Computed properties of Cu4GeSb3 (Pm-3m)

This crystal was built from Au4GeSb3 (Pm-3m) by replacing Au by Cu.

The geometry is from PBEsol (VASP, 500 eV cutoff) under symmetry constraints. Values from the hybrid HSE06 (VASP) and the machine-learned potential PET-OMAD-S follow a separate relaxation.

Computing times, on virtual CPUs of a shared Intel Xeon server
Method | k-points | One run
PBEsol (VASP) | 7×7×7 | 80 s on 1 CPU
r2SCAN (VASP) | 7×7×7 | 3.8 min on 2 CPUs
MN12-SX (VASP) | 6×6×6 | 18 min on 16 CPUs
HSE06 (VASP) | 6×6×6 | 16 min on 16 CPUs
PET-OMAD-S | n/a | under 1 s on 1 CPU
One run is the wall time to compute the 8-atom cell from scratch, at fixed geometry with those k-points, plus any analysis of its bands, orbitals and charges, which differs between methods. MN12-SX (VASP) takes its exact exchange from every second k-point along each axis. HSE06 (VASP) takes its exact exchange from every second k-point along each axis.

A machine-learned potential finds that this structure, once disturbed, distorts and gains at least 83 meV per atom. PBEsol: This metal's shear constants change too much with the k-mesh or smearing to give. HSE06 tends to make a metal's bands too wide and its moments too large, so a GGA is often nearer to measurement. The density of states is a broadened average over interpolated bands, and can be 20% or more from the value at the Fermi level itself.

data_Cu4GeSb3
_symmetry_space_group_name_H-M 'Pm-3m'
_symmetry_Int_Tables_number 221
_cell_length_a 5.268
_cell_length_b 5.268
_cell_length_c 5.268
_cell_angle_alpha 90
_cell_angle_beta 90
_cell_angle_gamma 90
loop_
_atom_site_label
_atom_site_fract_x
_atom_site_fract_y
_atom_site_fract_z
Ge1 0.5 0.5 0.5
Sb1 0 0 0.5
Cu1 0 0 0
Cu2 0 0.5 0.5

Property | Method and value
Formation energy (eV/atom) | PBEsol gives 0.200, HSE06 gives 0.222, PET-OMAD-S gives 0.222
Volume per atom (Å³) | PBEsol gives 18.27, HSE06 gives 18.88, PET-OMAD-S gives 18.43
Density of states at E_F (states/eV per atom) | PBEsol gives 0.45, HSE06 gives 0.37
Highest phonon at Γ (cm⁻¹) | PBEsol gives 195, PET-OMAD-S gives 182

It has no band gap in PBEsol, and the states at the Fermi level are mainly Cu d and Sb p. It has none in MN12-SX or HSE06 either. With 9×9×9 k-points in place of 7×7×7, PBEsol gives a density of states at E_F of 0.51 states/eV per atom. GAM in the program VASP disagrees on the formation energy, giving 0.460 eV/atom.

At 0 K, PET-OMAD-S finds it unstable, with imaginary vibration at the zone centre (down to 39i cm⁻¹). In PBEsol it is unstable against its elements.